Relaxed structures: Pb7Se6Te

One point defect at a time was put into Pb7Se6Te: Pb vacancy (site 1 of 4); Pb vacancy (site 3 of 4). The perfect cell has 42 atoms. Its lattice was held, and the atoms relaxed.

Pb7Se6Te (R-3m), relaxed in r2SCAN:
{"group": "R-3m", "cell": {"a": 4.405, "c": 75.497}, "sites": [["Pb", "3b", 0, 0, 0.5], ["Pb", "6c", 0, 0, 0.0731], ["Pb", "6c", 0, 0, 0.2135], ["Pb", "6c", 0, 0, 0.3597], ["Se", "6c", 0, 0, 0.1432], ["Se", "6c", 0, 0, 0.2837], ["Se", "6c", 0, 0, 0.4298], ["Te", "3a", 0, 0, 0]]}

Pb7Se6Te (R-3m), relaxed in r2SCAN+rVV10:
{"group": "R-3m", "cell": {"a": 4.377, "c": 75.01}, "sites": [["Pb", "3b", 0, 0, 0.5], ["Pb", "6c", 0, 0, 0.0731], ["Pb", "6c", 0, 0, 0.2135], ["Pb", "6c", 0, 0, 0.3597], ["Se", "6c", 0, 0, 0.1433], ["Se", "6c", 0, 0, 0.2837], ["Se", "6c", 0, 0, 0.4298], ["Te", "3a", 0, 0, 0]]}

A neutral Pb vacancy (site 1 of 4) in Pb7Se6Te (R-3m), 42-atom cell, relaxed in r2SCAN:
41
Lattice="-6.607 -3.8146 0 -6.607 3.8146 0 0 2.543 -25.1657" pbc="T T T"
Te -8.801 2.551 -25.138
Te -4.413 2.551 -25.138
Te -6.607 6.347 -25.137
Pb -6.607 1.228 -23.311
Pb -10.975 1.303 -23.311
Pb -2.239 1.303 -23.311
Se -8.809 0.008 -21.402
Se -4.405 0.008 -21.402
Se -6.607 3.805 -21.339
Pb -6.607 -1.286 -19.704
Pb -8.791 2.564 -19.705
Pb -4.423 2.564 -19.705
Se -11.028 1.27 -17.854
Se -6.607 1.271 -17.861
Se -2.186 1.27 -17.854
Pb -8.813 0.006 -16.129
Pb -4.401 0.006 -16.129
Pb -6.607 3.82 -16.142
Se -6.607 -1.275 -14.334
Se -8.814 2.54 -14.331
Se -4.4 2.54 -14.331
Pb -11.007 1.271 -12.574
Pb -6.607 1.273 -12.562
Pb -2.207 1.271 -12.574
Se -8.799 -0.002 -10.808
Se -4.415 -0.002 -10.808
Se -6.607 3.805 -10.807
Pb -6.607 -1.253 -9.007
Pb -8.787 2.529 -9.006
Pb -4.427 2.529 -9.006
Se -6.607 1.272 -7.353
Se -11.013 1.263 -7.243
Se -2.201 1.263 -7.243
Pb -8.813 -0.011 -5.436
Pb -4.401 -0.011 -5.436
Pb -6.607 3.826 -5.435
Se -6.607 -1.384 -3.746
Se -8.913 2.593 -3.75
Se -4.301 2.593 -3.75
Pb -11.006 1.271 -2.06
Pb -2.208 1.271 -2.06

A neutral Pb vacancy (site 1 of 4) in Pb7Se6Te (R-3m), 42-atom cell, relaxed in PBEsol:
41
Lattice="-6.5231 -3.7661 0 -6.5231 3.7661 0 0 2.5108 -24.8474" pbc="T T T"
Te -6.523 6.254 -24.844
Pb -6.523 1.213 -23.004
Pb -10.832 1.285 -23.004
Pb -2.215 1.285 -23.004
Se -8.695 0.008 -21.153
Se -4.352 0.008 -21.153
Se -6.523 3.759 -21.118
Pb -6.523 -1.274 -19.454
Pb -8.679 2.53 -19.453
Pb -4.367 2.53 -19.453
Se -6.523 1.25 -17.656
Se -10.879 1.259 -17.651
Se -2.168 1.259 -17.651
Pb -8.701 0.006 -15.922
Pb -4.345 0.006 -15.922
Pb -6.523 3.767 -15.933
Se -6.523 -1.256 -14.163
Se -8.694 2.51 -14.161
Se -4.352 2.51 -14.161
Pb -10.868 1.253 -12.405
Pb -6.523 1.256 -12.396
Pb -2.178 1.253 -12.405
Se -8.694 -0.003 -10.67
Se -4.353 -0.003 -10.67
Se -6.523 3.767 -10.671
Pb -6.523 -1.249 -8.876
Pb -8.686 2.501 -8.878
Pb -4.36 2.501 -8.878
Se -10.874 1.248 -7.156
Se -2.172 1.248 -7.156
Se -6.523 1.258 -7.231
Pb -8.69 -0.004 -5.352
Pb -4.356 -0.004 -5.352
Pb -6.523 3.761 -5.344
Se -6.523 -1.338 -3.692
Se -8.777 2.545 -3.695
Se -4.269 2.545 -3.695
Pb -10.868 1.253 -2.004
Pb -2.178 1.253 -2.004
Te -8.676 0.016 -0.004
Te -4.37 0.016 -0.004

A neutral Pb vacancy (site 1 of 4) in Pb7Se6Te (R-3m), 42-atom cell, relaxed in r2SCAN+rVV10:
41
Lattice="-6.5656 -3.7907 0 -6.5656 3.7907 0 0 2.5271 -25.0034" pbc="T T T"
Pb -6.566 1.217 -23.164
Pb -10.901 1.297 -23.161
Pb -2.231 1.297 -23.161
Se -8.751 0.008 -21.284
Se -4.38 0.008 -21.284
Se -6.566 3.781 -21.239
Pb -6.566 -1.282 -19.581
Pb -8.735 2.547 -19.582
Pb -4.397 2.547 -19.582
Se -10.953 1.264 -17.759
Se -6.566 1.261 -17.763
Se -2.178 1.264 -17.759
Pb -8.757 0.005 -16.025
Pb -4.374 0.005 -16.025
Pb -6.566 3.793 -16.035
Se -6.566 -1.264 -14.251
Se -8.753 2.525 -14.248
Se -4.378 2.525 -14.248
Pb -10.939 1.262 -12.483
Pb -6.566 1.265 -12.474
Pb -2.192 1.262 -12.483
Se -8.748 -0.002 -10.738
Se -4.383 -0.002 -10.738
Se -6.566 3.787 -10.737
Pb -6.566 -1.254 -8.931
Pb -8.74 2.517 -8.932
Pb -4.391 2.517 -8.932
Se -6.566 1.266 -7.281
Se -10.946 1.256 -7.197
Se -2.186 1.256 -7.197
Pb -8.752 -0.007 -5.379
Pb -4.38 -0.007 -5.379
Pb -6.566 3.792 -5.372
Se -6.566 -1.342 -3.708
Se -8.831 2.561 -3.71
Se -4.3 2.561 -3.71
Pb -10.939 1.263 -2.022
Pb -2.192 1.263 -2.022
Te -8.731 0.018 -0.003
Te -4.401 0.018 -0.003
Te -6.566 3.759 0

A neutral Pb vacancy (site 3 of 4) in Pb7Se6Te (R-3m), 42-atom cell, relaxed in r2SCAN:
41
Lattice="-6.607 -3.8146 0 -6.607 3.8146 0 0 2.543 -25.1657" pbc="T T T"
Te -6.606 -1.27 -25.158
Te -8.81 2.545 -25.158
Te -4.405 2.551 -25.157
Pb -11.012 1.271 -23.203
Pb -6.607 1.279 -23.189
Pb -2.202 1.279 -23.189
Se -8.815 0.001 -21.416
Se -4.405 -0.002 -21.415
Se -6.602 3.816 -21.416
Pb -6.607 -1.275 -19.629
Pb -8.81 2.539 -19.629
Pb -4.405 2.549 -19.622
Se -11.012 1.26 -17.896
Se -6.603 1.27 -17.897
Se -2.207 1.27 -17.897
Pb -8.824 -0.014 -16.048
Pb -4.405 0.012 -16.05
Pb -6.593 3.801 -16.048
Se -4.405 2.532 -14.432
Se -6.6 -1.278 -14.338
Se -8.816 2.536 -14.338
Pb -11.012 1.27 -12.456
Pb -6.611 1.263 -12.457
Pb -2.199 1.263 -12.457
Se -4.405 -0.103 -10.84
Se -8.726 0.039 -10.828
Se -6.69 3.854 -10.828
Pb -6.618 -1.272 -9.058
Pb -8.798 2.543 -9.058
Se -6.688 1.233 -7.264
Se -2.121 1.233 -7.264
Se -11.012 1.37 -7.251
Pb -4.405 0.002 -5.652
Pb -8.805 0.009 -5.647
Pb -6.612 3.823 -5.647
Se -6.601 -1.267 -3.756
Se -8.815 2.547 -3.756
Se -4.405 2.554 -3.655
Pb -11.012 1.266 -2.058
Pb -6.596 1.282 -2.059
Pb -2.214 1.282 -2.059

A neutral Pb vacancy (site 3 of 4) in Pb7Se6Te (R-3m), 42-atom cell, relaxed in PBEsol:
41
Lattice="-6.5231 -3.7661 0 -6.5231 3.7661 0 0 2.5108 -24.8474" pbc="T T T"
Pb -10.872 1.253 -22.907
Pb -6.524 1.262 -22.893
Pb -2.174 1.262 -22.893
Se -8.708 0.001 -21.144
Se -4.349 0 -21.144
Se -6.513 3.767 -21.144
Pb -6.523 -1.259 -19.38
Pb -8.697 2.507 -19.38
Pb -4.349 2.517 -19.372
Se -10.872 1.252 -17.656
Se -6.524 1.251 -17.658
Se -2.174 1.251 -17.658
Pb -8.707 -0.011 -15.844
Pb -4.349 0.007 -15.846
Pb -6.514 3.755 -15.844
Se -4.349 2.502 -14.217
Se -6.516 -1.263 -14.146
Se -8.705 2.503 -14.146
Pb -10.872 1.244 -12.303
Pb -6.52 1.252 -12.305
Pb -2.177 1.252 -12.305
Se -4.349 -0.087 -10.689
Se -8.629 0.031 -10.678
Se -6.591 3.798 -10.678
Pb -6.531 -1.256 -8.94
Pb -8.689 2.51 -8.94
Se -6.59 1.224 -7.187
Se -2.108 1.224 -7.187
Se -10.872 1.341 -7.176
Pb -8.699 0.003 -5.569
Pb -4.349 0.011 -5.573
Pb -6.522 3.769 -5.569
Se -6.517 -1.25 -3.724
Se -8.703 2.516 -3.724
Se -4.349 2.52 -3.644
Pb -10.872 1.253 -2.038
Pb -6.516 1.264 -2.038
Pb -2.182 1.264 -2.038
Te -6.525 -3.762 -0.004
Te -8.696 0.004 -0.004
Te -4.349 0.003 -0.004

A neutral Pb vacancy (site 3 of 4) in Pb7Se6Te (R-3m), 42-atom cell, relaxed in r2SCAN+rVV10:
41
Lattice="-6.5656 -3.7907 0 -6.5656 3.7907 0 0 2.5271 -25.0034" pbc="T T T"
Pb -10.943 1.263 -23.053
Pb -6.566 1.27 -23.04
Pb -2.188 1.27 -23.04
Se -8.762 0.001 -21.277
Se -4.377 -0.001 -21.275
Se -6.558 3.792 -21.277
Pb -6.566 -1.267 -19.499
Pb -8.754 2.524 -19.499
Pb -4.377 2.533 -19.493
Se -10.943 1.255 -17.771
Se -6.563 1.261 -17.771
Se -2.191 1.261 -17.771
Pb -8.765 -0.011 -15.938
Pb -4.377 0.008 -15.94
Pb -6.555 3.779 -15.938
Se -4.377 2.517 -14.313
Se -6.559 -1.27 -14.234
Se -8.761 2.521 -14.234
Pb -10.943 1.257 -12.368
Pb -6.567 1.258 -12.37
Pb -2.188 1.258 -12.37
Se -4.377 -0.079 -10.752
Se -8.691 0.028 -10.74
Se -6.629 3.819 -10.74
Pb -6.575 -1.264 -8.998
Pb -8.745 2.527 -8.998
Se -6.627 1.236 -7.236
Se -2.127 1.236 -7.236
Se -10.943 1.339 -7.225
Pb -8.752 0.006 -5.617
Pb -4.377 0.005 -5.623
Pb -6.568 3.796 -5.617
Se -6.56 -1.259 -3.746
Se -8.759 2.532 -3.746
Se -4.377 2.537 -3.661
Pb -10.943 1.26 -2.053
Pb -6.557 1.272 -2.054
Pb -2.197 1.272 -2.054
Te -6.566 -3.788 -0.003
Te -8.754 0.003 -0.003
Te -4.377 0.006 0
